Crystal record: La2CdCu (Amm2)

La2CdCu was modelled from La2AuCu (Pm) by replacing Au by Cd.

Structure relaxed by PBEsol in our DFT code. Relaxed separately: the hybrid HSE06 (our DFT code).

Computing times, on virtual CPUs of a shared AMD EPYC server
Method | k-points | One run
PBEsol (our DFT code) | 10×8×6 | 63 s on 1 CPU
r2SCAN+D3(BJ)-ATM+SOC (our DFT code) | 10×8×6 | 2.3 min on 2 CPUs
HSE06 (our DFT code) | 8×7×5 | 73 s on 4 CPUs
One run is the wall time to compute the 4-atom cell from scratch, at fixed geometry with those k-points, plus any analysis of its bands, orbitals and charges, which differs between methods.

PBEsol: This metal's shear constants change too much with the k-mesh or smearing to give. The plasma energy is the unscreened one, from the bands' slopes on the Fermi surface, which was sampled on a fine grid of its own, and not on the k-mesh. It is not the plasmon's energy, which is shifted by transitions between bands. Among metals that have been measured, Drude fits to optical data mostly come within 10% of such values for simple and noble metals. They are up to about 40% lower for transition metals and their compounds, and lower still for strongly correlated ones. The mean over directions is a root mean square. The product ρλ of resistivity and mean free path follows from the Fermi surface alone, which was sampled on a fine grid of its own, and not on the k-mesh. It assumes one mean free path λ for all electrons, and gives neither ρ nor λ by itself. The smaller it is, the less resistivity a thin film's or wire's surfaces add. As a guide to real films it is rough: among metals that have been measured, fits to resistivity against thickness match it for some, and are larger for most, at times tenfold. The mean over directions is a harmonic one. HSE06 tends to make a metal's bands too wide and its moments too large, so a GGA is often nearer to measurement.

The crystal is orthorhombic (Amm2). Its primitive cell in POSCAR format:
La2CdCu
1.0
3.7492 0 -0.0635
0 4.6288 0
-1.7723 0 6.0727
Cu La Cd
1 2 1
Direct
0.6954 0 0.409
0.9716 0 0.9613
0.2808 0.5 0.5798
0.5668 0.5 0.1519

Method | Formation energy (eV/atom) | Volume per atom (Å³) | Drude plasma energy (mean over directions), in eV | Resistivity times mean free path, ρλ (mean over directions), in 10⁻¹⁶ Ω m²
PBEsol | −0.127 | 26.22 | 3.28 | 15.3
HSE06 | −0.188 | 28.23 | n/a | n/a

It has no band gap in PBEsol. It has none in HSE06 either.

At 0 K, PBEsol finds an imaginary vibration in a supercell of 192 atoms, which may only come from too few k-points, though PBEsol in the program VASP finds no imaginary vibration at the zone centre.